Monoclinic InMgSiN3 from first principles

This crystal was modelled from YZnSiN3 (Cc; itself made from YGa2N3 by substitution) by replacing Y by In, then replacing Zn by Mg.

Structure relaxed by r2SCAN in the program VASP. Also run on that structure: the hybrid HSE06@PBE (GPAW). Relaxed separately: PBEsol (VASP).

Computing times, on virtual CPUs of a shared server
Method | k-points | One run
r2SCAN (VASP) | 5×5×5 | not given
r2SCAN (GPAW) | 5×5×5 | 4.4 min on 8 CPUs
PBEsol (VASP) | 5×5×5 | not given
r2SCAN+D4 (VASP) | 5×5×5 | not given
HSE06@PBE (GPAW) | 3×3×3 | 5.2 min on 4 CPUs
One run is the wall time to compute the 12-atom cell from scratch, at fixed geometry with those k-points, plus any analysis of its bands, orbitals and charges, which differs between methods.

The HSE06@PBE k-mesh misses a band edge, which was reached by a step of 0.19 eV along the r2SCAN bands.

Monoclinic, Cc (No. 9), with a = 9.886 Å, b = 5.711 Å, c = 5.122 Å, β = 90.2°
N 4a (0.329, 0.618, 0.167), 4a (0.191, 0.183, 0.109), 4a (0.480, 0.197, 0.092)
Si 4a (0.329, 0.341, 0.013)
Mg 4a (0.173, 0.166, 0.515)
In 4a (0.498, 0.176, 0.516)

Mg has 4 N at 2.06 to 2.13 Å; In has 4 N at 2.12 to 2.18 Å; Si has 4 N at 1.72 to 1.78 Å.

At 0 K, the machine-learned potential PET-OMat-S+D3(BJ) finds no imaginary vibration in a supercell of 24 atoms.

Band gap (eV): r2SCAN gives 2.52, HSE06@PBE gives 3.26, PBEsol gives 2.04
Formation energy (eV/atom): r2SCAN gives −0.964, PBEsol gives −0.866
Volume per atom (Å³): r2SCAN gives 12.05, PBEsol gives 12.07
Harmonic-mean electron mass (m_e): r2SCAN gives 0.301, PBEsol gives 0.280
Harmonic-mean hole mass (m_e): r2SCAN gives 1.02, PBEsol gives 1.02

In r2SCAN the gap is indirect; the valence edge is mainly N p; the conduction edge is mainly N s and In s.